Relaxed structures: Nb2Se3Te

The amount of Bi in Nb2Se3Te was varied, by putting it in place of one Se atom (site 3 of 3) in cells of 24 and 12 atoms. In each cell the atoms and the lattice relaxed.

Bi substituting for Se (site 3 of 3) in Nb2Se3Te (P3m1), 8.33% Bi, relaxed in PBE+D3(BJ) (VASP):
{"group": "P3m1", "cell": {"a": 6.935, "c": 12.637}, "sites": [["Bi", "1a", 0, 0, 0.4222], ["Nb", "1b", "1/3", "2/3", 0.25], ["Nb", "1b", "1/3", "2/3", 0.7388], ["Nb", "3d", 0.3295, 0.1648, 0.2477], ["Nb", "3d", 0.3447, 0.1724, 0.7392], ["Se", "1a", 0, 0, 0.1189], ["Se", "1c", "2/3", "1/3", 0.6046], ["Se", "3d", 0.0004, 0.5002, 0.3821], ["Se", "3d", 0.1644, 0.3288, 0.6118], ["Se", "3d", 0.5013, 0.0027, 0.1188], ["Te", "1c", "2/3", "1/3", 0.8956], ["Te", "3d", 0.1668, 0.3335, 0.8902]]}

Bi substituting for Se (site 3 of 3) in Nb2Se3Te (P3m1), 16.7% Bi, relaxed in PBE+D3(BJ) (VASP):
12
Lattice="3.4598 0 0 -1.7299 2.9962 0 0 0 25.7376" pbc="T T T"
Se 1.73 0.999 1.28
Nb 0 1.997 2.899
Bi 1.73 0.999 5.235
Se 0 0 8.104
Nb 0 1.997 9.741
Te 0 0 11.669
Se 1.73 0.999 14.546
Nb 0 1.997 16.203
Se 1.73 0.999 17.873
Se 0 0 20.559
Nb 0 1.997 22.191
Te 0 0 24.126
